Relaxed structures: CaCuAs

In CaCuAs, one Cu atom in 9 was replaced by Co, Ni or Cd. All runs used one cell of 27 atoms, in which the atoms and the lattice relaxed.

CaCuAs (P31m), relaxed in r2SCAN:
{"group": "P31m", "cell": {"a": 6.828, "c": 4.191}, "sites": [["As", "1a", 0, 0, 0.0001], ["As", "2b", "1/3", "2/3", 0.4999], ["Ca", "3c", 0, 0.5783, 0.9999], ["Cu", "3c", 0, 0.2376, 0.5001]]}

CaCuAs (P31m), relaxed in PBEsol:
{"group": "P31m", "cell": {"a": 6.737, "c": 4.162}, "sites": [["As", "1a", 0, 0, 0.9998], ["As", "2b", "1/3", "2/3", 0.5001], ["Ca", "3c", 0, 0.4228, 0.0001], ["Cu", "3c", 0, 0.7618, 0.4999]]}

Co substituting for Cu in CaCuAs (P31m), 1 in 9, spin-polarized, relaxed in r2SCAN:
27
Lattice="3.4077 -5.9023 -4.1925 -6.8278 -0.0069 -4.1928 3.4199 5.9096 -4.1928" pbc="T T T"
As -0.003 0.006 -12.524
Cu -0.812 -1.458 -10.482
Cu 1.669 -0.026 -10.482
Co -0.776 1.345 -10.482
Ca -1.985 -3.415 -8.37
Ca 1.433 -2.483 -8.384
Ca -2.891 0.003 -8.395
As -0.009 0.016 -8.433
Ca 3.95 0.012 -8.37
Ca 1.443 2.506 -8.395
Ca -1.967 3.406 -8.402
As 0.006 -3.934 -6.288
As -3.425 -1.966 -6.29
As 3.404 -1.972 -6.288
Cu -0.813 -1.38 -6.296
Cu 1.602 0.014 -6.296
Cu -0.812 1.407 -6.277
As -3.42 1.971 -6.29
As 3.415 1.983 -6.29
As 0.003 3.947 -6.29
Ca 1.438 -2.491 -4.178
Ca -2.877 0.002 -4.2
As -0.002 0.004 -4.198
Ca 1.437 2.493 -4.2
Cu -0.806 -1.388 -2.088
Cu 1.605 0.004 -2.088
Cu -0.808 1.4 -2.108

Co substituting for Cu in CaCuAs (P31m), 1 in 9, spin-polarized, relaxed in PBEsol:
27
Lattice="3.3387 -5.7828 -4.166 -6.7352 -0.0322 -4.1677 3.3954 5.8168 -4.1677" pbc="T T T"
As -0.019 0.034 -12.415
Cu -0.825 -1.405 -10.419
Cu 1.629 0.012 -10.419
Co -0.762 1.319 -10.413
As -0.028 0.048 -8.406
Ca -1.964 -3.354 -8.316
Ca 1.405 -2.433 -8.339
Ca -2.871 -0.019 -8.337
Ca 3.887 0.024 -8.316
Ca 1.451 2.477 -8.337
Ca -1.921 3.328 -8.342
As 0.001 -3.859 -6.253
As 3.342 -1.93 -6.253
Cu -0.805 -1.367 -6.268
Cu 1.587 0.014 -6.268
As -3.371 1.93 -6.252
As 0.014 3.884 -6.252
As -3.403 -1.983 -6.246
Cu -0.791 1.37 -6.243
As 3.418 1.955 -6.246
Ca 1.422 -2.462 -4.155
Ca -2.846 -0.015 -4.184
As -0.001 0.002 -4.178
Ca 1.435 2.457 -4.184
Cu -0.791 -1.367 -2.063
Cu 1.579 0.002 -2.063
Cu -0.788 1.364 -2.102

Ni substituting for Cu in CaCuAs (P31m), 1 in 9, spin-polarized, relaxed in r2SCAN:
27
Lattice="3.3948 -5.8799 -4.1976 -6.8123 -0.0132 -4.1975 3.4176 5.893 -4.1975" pbc="T T T"
As -0.004 0.006 -12.556
Cu -0.837 -1.383 -10.495
Cu 1.616 0.034 -10.495
Ni -0.791 1.369 -10.488
Ca -1.984 -3.405 -8.386
Ca 1.431 -2.478 -8.401
Ca -2.886 -0.005 -8.396
As -0.011 0.019 -8.423
Ca 3.941 0.015 -8.386
Ca 1.447 2.497 -8.396
Ca -1.953 3.383 -8.393
As 0 -3.92 -6.3
As -3.432 -1.987 -6.294
As 3.395 -1.96 -6.3
Cu -0.803 -1.396 -6.301
Cu 1.611 -0.003 -6.301
Cu -0.795 1.376 -6.305
As -3.414 1.963 -6.295
As 3.436 1.978 -6.294
As 0.007 3.939 -6.295
Ca 1.443 -2.499 -4.195
Ca -2.875 -0.005 -4.206
As 0.003 -0.005 -4.205
Ca 1.442 2.487 -4.206
Cu -0.797 -1.394 -2.092
Cu 1.606 -0.007 -2.092
Cu -0.795 1.378 -2.094

Ni substituting for Cu in CaCuAs (P31m), 1 in 9, spin-polarized, relaxed in PBEsol (doubtful):
27
Lattice="3.3343 -5.7753 -4.166 -6.7244 -0.0312 -4.1673 3.3892 5.8079 -4.1673" pbc="T T T"
As -0.015 0.026 -12.453
Cu -0.831 -1.352 -10.42
Cu 1.586 0.044 -10.42
Ni -0.783 1.356 -10.406
As -0.026 0.045 -8.383
Ca -1.958 -3.349 -8.32
Ca 1.407 -2.437 -8.338
Ca -2.866 -0.024 -8.333
Ca 3.88 0.021 -8.32
Ca 1.454 2.47 -8.333
Ca -1.912 3.311 -8.33
As -0.001 -3.857 -6.255
As 3.341 -1.928 -6.255
Cu -0.799 -1.368 -6.271
Cu 1.584 0.009 -6.271
Cu -0.785 1.36 -6.254
As -3.394 -1.991 -6.245
As -3.363 1.924 -6.25
As 3.421 1.944 -6.245
As 0.015 3.875 -6.25
Ca 1.428 -2.473 -4.16
Ca -2.85 -0.02 -4.179
As 0.002 -0.003 -4.175
Ca 1.442 2.458 -4.179
Cu -0.789 -1.376 -2.062
Cu 1.586 -0.005 -2.062
Cu -0.784 1.358 -2.091

Cd substituting for Cu in CaCuAs (P31m), 1 in 9, relaxed in r2SCAN:
27
Lattice="3.4322 -5.9448 -4.2691 -6.8528 0.0259 -4.2961 3.4039 5.9476 -4.2961" pbc="T T T"
Cu -0.795 -1.472 -10.656
Cu 1.672 -0.048 -10.656
Cd -0.736 1.275 -10.748
Ca -1.974 -3.414 -8.595
Ca -2.867 0.04 -8.556
Ca 3.944 0.002 -8.595
Ca 1.398 2.503 -8.556
Ca -2.037 3.529 -8.594
Ca 1.444 -2.501 -8.526
As 0.023 -0.04 -8.287
As -0.036 -3.956 -6.412
As -3.411 -1.892 -6.436
As 3.444 -1.947 -6.412
Cu -0.847 -1.443 -6.367
Cu 1.673 0.012 -6.367
Cu -0.858 1.487 -6.425
As -3.424 2.032 -6.447
As 3.345 2.008 -6.436
As -0.048 3.981 -6.447
Ca 1.417 -2.455 -4.308
Ca -2.897 0.035 -4.288
As -0.017 0.03 -4.286
Ca 1.418 2.526 -4.288
Cu -0.882 -1.432 -2.211
Cu 1.681 0.048 -2.211
Cu -0.856 1.482 -2.177
As 0.001 -0.002 -0.339

Cd substituting for Cu in CaCuAs (P31m), 1 in 9, relaxed in PBEsol:
27
Lattice="3.3935 -5.8777 -4.24 -6.7508 0.0317 -4.2553 3.348 5.8622 -4.2553" pbc="T T T"
Cd -0.753 1.304 -10.655
Cu -0.768 -1.451 -10.592
Cu 1.64 -0.06 -10.592
Ca -1.923 -3.356 -8.522
Ca 1.446 -2.504 -8.464
Ca -2.836 0.039 -8.491
Ca 3.868 -0.012 -8.522
Ca 1.385 2.475 -8.491
Ca -1.99 3.446 -8.511
As 0.033 -0.058 -8.288
As -0.026 -3.91 -6.359
As 3.399 -1.933 -6.359
As -3.348 -1.846 -6.382
Cu -0.829 1.436 -6.361
As -3.372 1.992 -6.386
As 3.273 1.976 -6.382
As -0.039 3.916 -6.386
Cu -0.811 -1.412 -6.319
Cu 1.628 -0.004 -6.319
Ca 1.406 -2.436 -4.272
Ca -2.868 0.034 -4.238
As -0.016 0.028 -4.241
Ca 1.405 2.5 -4.238
Cu -0.851 -1.407 -2.186
Cu 1.644 0.034 -2.186
Cu -0.835 1.447 -2.137
As 0.012 -0.021 -0.256
